Orthorhombic PtPd8Sn2 from first principles

The starting structure is a calculated one from the Alexandria database (agm005940628).

Method
r2SCAN: meta-GGA DFT (our DFT code), gave the structure
HSE06: hybrid DFT (our DFT code), at the r2SCAN geometry
PBEsol: plane-wave DFT (our DFT code), relaxed for itself
MACE-MPA-0: machine-learned potential, relaxed for itself

Computing times, on virtual CPUs of a shared AMD EPYC server
Method | k-points | One run
r2SCAN (our DFT code) | 8×8×8 | 1.9 min on 2 CPUs
r2SCAN (VASP) | 8×8×8 | not given
PBEsol (our DFT code) | 8×8×8 | 1.8 min on 1 CPU
r2SCAN+SOC (our DFT code) | 8×8×8 | 76 s on 6 CPUs
r2SCAN-L (VASP) | 8×8×8 | not given
HSE06 (our DFT code) | 8×8×8 | 55 s on 16 CPUs
HISS (our DFT code) | 8×8×8 | 80 s on 16 CPUs
MACE-MPA-0 | n/a | under 1 s on 1 CPU
One run is the wall time to compute the 11-atom cell from scratch, at fixed geometry with those k-points, plus any analysis of its bands, orbitals and charges, which differs between methods.

HSE06 tends to make a metal's bands too wide and its moments too large, so a GGA is often nearer to measurement. The density of states is a broadened average over interpolated bands, and can be 20% or more from the value at the Fermi level itself.

Structure
data_PtPd8Sn2
_symmetry_space_group_name_H-M 'Immm'
_symmetry_Int_Tables_number 71
_cell_length_a 4.127
_cell_length_b 7.317
_cell_length_c 11.926
_cell_angle_alpha 90
_cell_angle_beta 90
_cell_angle_gamma 90
loop_
_atom_site_label
_atom_site_fract_x
_atom_site_fract_y
_atom_site_fract_z
Pd1 0 0.2859 0
Pd2 0 0 0.1538
Pd3 0 0.2323 0.3419
Sn1 0 0.5 0.1834
Pt1 0.5 0 0

Properties
Property | r2SCAN | HSE06 | PBEsol | MACE-MPA-0
Formation energy (eV/atom) | −0.344 | n/a | −0.342 | −0.329
Volume per atom (Å³) | 16.37 | n/a | 16.05 | 16.89
Bulk modulus (GPa) | n/a | n/a | 171 | 146
Density of states within 0.4 eV of E_F (states/eV per atom) | 0.54 | 0.37 | 0.63 | n/a
Shear modulus (GPa) | n/a | n/a | 43 | 42
Debye temperature from elasticity (K) | n/a | n/a | 253 | 250
Highest phonon at Γ (cm⁻¹) | n/a | n/a | 211 | 189

It has no band gap in r2SCAN, and the states at the Fermi level are mainly Pd d and Pt d. It has none in HSE06 or HISS either.

Stability
At 0 K, PBEsol finds no imaginary vibration at the zone centre.